Computed properties of SrCa3Au2Sb2 (P-4m2)

This crystal was modelled from Sr2AuSb (Fm-3m) by replacing 75% of the Sr by Ca in an ordered pattern.

Structure relaxed by HSE06 in our DFT code. Relaxed separately: r2SCAN (our DFT code), the machine-learned potential PET-OMAD-S and PBEsol (VASP).

Computing times, on virtual CPUs of a shared AMD EPYC server
Method | k-points | One run
HSE06 (our DFT code) | 5×5×3 | 67 s on 2 CPUs
PBEsol (VASP) | 5×5×3 | not given
r2SCAN (our DFT code) | 5×5×3 | 54 s on 1 CPU
PET-OMAD-S | n/a | under 1 s on 1 CPU
One run is the wall time to compute the 8-atom cell from scratch, at fixed geometry with those k-points, plus any analysis of its bands, orbitals and charges, which differs between methods.

Spin-orbit coupling is left out of the properties listed below, though the crystal holds Sb.

The crystal is tetragonal (P-4m2). Its primitive cell in extended XYZ format, in Å:
8
Lattice="0 3.8163 -3.8163 0 3.8163 3.8163 7.5909 0 0" pbc="T T T"
Ca 1.898 1.908 1.908
Ca 5.693 1.908 -1.908
Ca 5.693 1.908 1.908
Sr 1.898 1.908 -1.908
Sb 3.878 0 0
Sb 7.508 3.816 0
Au 7.531 0 0
Au 3.856 3.816 0

At 0 K, HSE06 finds no imaginary vibration at the zone centre. Its HSE06 energy of mixing from Sr2AuSb and Ca2AuSb in the Fm-3m structure is +8 meV/atom.

Property | Method and value
Band gap (eV) | HSE06 gives 0.40, r2SCAN gives 0.53, PBEsol gives 0.21
Formation energy (eV/atom) | HSE06 gives −0.948, r2SCAN gives −1.028, PET-OMAD-S gives −0.904, PBEsol gives −0.898
Volume per atom (Å³) | HSE06 gives 27.64, r2SCAN gives 27.35, PET-OMAD-S gives 26.16, PBEsol gives 26.33
Bulk modulus (GPa) | PET-OMAD-S gives 47, PBEsol gives 48
Harmonic-mean electron mass (m_e) | r2SCAN gives 0.253
Harmonic-mean hole mass (m_e) | r2SCAN gives 0.10
Shear modulus (GPa) | PET-OMAD-S gives 25, PBEsol gives 27
Debye temperature from elasticity (K) | PET-OMAD-S gives 216, PBEsol gives 226

In HSE06 the gap is direct in this ordered cell.